Relaxed structures: LiLa2RuO6

Biaxial strain was applied to LiLa2RuO6 in the (001) plane. Positive strain is tensile. The atoms and the rest of the lattice relaxed, so that the only stress is the imposed one.

LiLa2RuO6 (P21/c), -2.4% biaxial strain in the (001) plane, spin-polarized, relaxed in r2SCAN (VASP):
{"group": "P2_1/c", "cell": {"a": 5.412, "b": 5.512, "c": 9.636, "beta": 123.99}, "sites": [["La", "4e", 0.2391, 0.0403, 0.7493], ["Li", "2a", 0, 0, 0], ["O", "4e", 0.1744, 0.2027, 0.4611], ["O", "4e", 0.2594, 0.714, 0.4605], ["O", "4e", 0.3321, 0.013, 0.26], ["Ru", "2d", 0.5, 0, 0.5]]}

LiLa2RuO6 (P21/c), -2.4% biaxial strain in the (001) plane, spin-polarized, relaxed in PBEsol (VASP):
{"group": "P2_1/c", "cell": {"a": 5.358, "b": 5.512, "c": 9.547, "beta": 123.94}, "sites": [["La", "4e", 0.2378, 0.0462, 0.7494], ["Li", "2a", 0, 0, 0], ["O", "4e", 0.1703, 0.2002, 0.4607], ["O", "4e", 0.2613, 0.712, 0.4598], ["O", "4e", 0.3315, 0.014, 0.2588], ["Ru", "2d", 0.5, 0, 0.5]]}

LiLa2RuO6 (P21/c), -1.2% biaxial strain in the (001) plane, spin-polarized, relaxed in r2SCAN (VASP):
{"group": "P2_1/c", "cell": {"a": 5.478, "b": 5.58, "c": 9.61, "beta": 124.61}, "sites": [["La", "4e", 0.2395, 0.0437, 0.749], ["Li", "2a", 0, 0, 0], ["O", "4e", 0.1755, 0.2009, 0.4598], ["O", "4e", 0.2591, 0.7163, 0.4582], ["O", "4e", 0.3355, 0.0165, 0.2589], ["Ru", "2d", 0.5, 0, 0.5]]}

LiLa2RuO6 (P21/c), -1.2% biaxial strain in the (001) plane, spin-polarized, relaxed in PBEsol (VASP):
{"group": "P2_1/c", "cell": {"a": 5.424, "b": 5.58, "c": 9.523, "beta": 124.57}, "sites": [["La", "4e", 0.2383, 0.0497, 0.7491], ["Li", "2a", 0, 0, 0], ["O", "4e", 0.1713, 0.1984, 0.4592], ["O", "4e", 0.2608, 0.7144, 0.4574], ["O", "4e", 0.3353, 0.0175, 0.2578], ["Ru", "2d", 0.5, 0, 0.5]]}

LiLa2RuO6 (P21/c), +1.2% biaxial strain in the (001) plane, spin-polarized, relaxed in r2SCAN (VASP):
{"group": "P2_1/c", "cell": {"a": 5.611, "b": 5.715, "c": 9.576, "beta": 125.82}, "sites": [["La", "4e", 0.241, 0.0514, 0.7488], ["Li", "2a", 0, 0, 0], ["O", "4e", 0.1759, 0.1944, 0.4575], ["O", "4e", 0.2625, 0.7187, 0.4546], ["O", "4e", 0.3406, 0.0229, 0.2567], ["Ru", "2d", 0.5, 0, 0.5]]}

LiLa2RuO6 (P21/c), +1.2% biaxial strain in the (001) plane, spin-polarized, relaxed in PBEsol (VASP):
{"group": "P2_1/c", "cell": {"a": 5.556, "b": 5.716, "c": 9.485, "beta": 125.76}, "sites": [["La", "4e", 0.2394, 0.0571, 0.7488], ["Li", "2a", 0, 0, 0], ["O", "4e", 0.1719, 0.1921, 0.4568], ["O", "4e", 0.2638, 0.7172, 0.4534], ["O", "4e", 0.3415, 0.0241, 0.2556], ["Ru", "2d", 0.5, 0, 0.5]]}

LiLa2RuO6 (P21/c), +2.4% biaxial strain in the (001) plane, spin-polarized, relaxed in r2SCAN (VASP):
{"group": "P2_1/c", "cell": {"a": 5.678, "b": 5.783, "c": 9.563, "beta": 126.37}, "sites": [["La", "4e", 0.2417, 0.0555, 0.7487], ["Li", "2a", 0, 0, 0], ["O", "4e", 0.1756, 0.1898, 0.4566], ["O", "4e", 0.2661, 0.719, 0.4533], ["O", "4e", 0.3424, 0.0258, 0.2555], ["Ru", "2d", 0.5, 0, 0.5]]}

LiLa2RuO6 (P21/c), +2.4% biaxial strain in the (001) plane, spin-polarized, relaxed in PBEsol (VASP):
{"group": "P2_1/c", "cell": {"a": 5.622, "b": 5.783, "c": 9.47, "beta": 126.31}, "sites": [["La", "4e", 0.2402, 0.0609, 0.7487], ["Li", "2a", 0, 0, 0], ["O", "4e", 0.1718, 0.1877, 0.4559], ["O", "4e", 0.267, 0.7179, 0.452], ["O", "4e", 0.3437, 0.0269, 0.2544], ["Ru", "2d", 0.5, 0, 0.5]]}

LiLa2RuO6 (P21/c), +2.4% biaxial strain in the (001) plane, other dimensions held, spin-polarized, relaxed in r2SCAN (VASP):
{"group": "P2_1/c", "cell": {"a": 5.678, "b": 5.783, "c": 9.669, "beta": 125.87}, "sites": [["La", "4e", 0.2401, 0.0557, 0.7485], ["Li", "2a", 0, 0, 0], ["O", "4e", 0.1741, 0.1888, 0.4559], ["O", "4e", 0.266, 0.7184, 0.4518], ["O", "4e", 0.3471, 0.0271, 0.2586], ["Ru", "2d", 0.5, 0, 0.5]]}

LiLa2RuO6 (P21/c), +2.4% biaxial strain in the (001) plane, other dimensions held, spin-polarized, relaxed in PBEsol (VASP):
{"group": "P2_1/c", "cell": {"a": 5.622, "b": 5.783, "c": 9.579, "beta": 125.82}, "sites": [["La", "4e", 0.2387, 0.0606, 0.7486], ["Li", "2a", 0, 0, 0], ["O", "4e", 0.1705, 0.1868, 0.4552], ["O", "4e", 0.2667, 0.7174, 0.4504], ["O", "4e", 0.3483, 0.0284, 0.2577], ["Ru", "2d", 0.5, 0, 0.5]]}
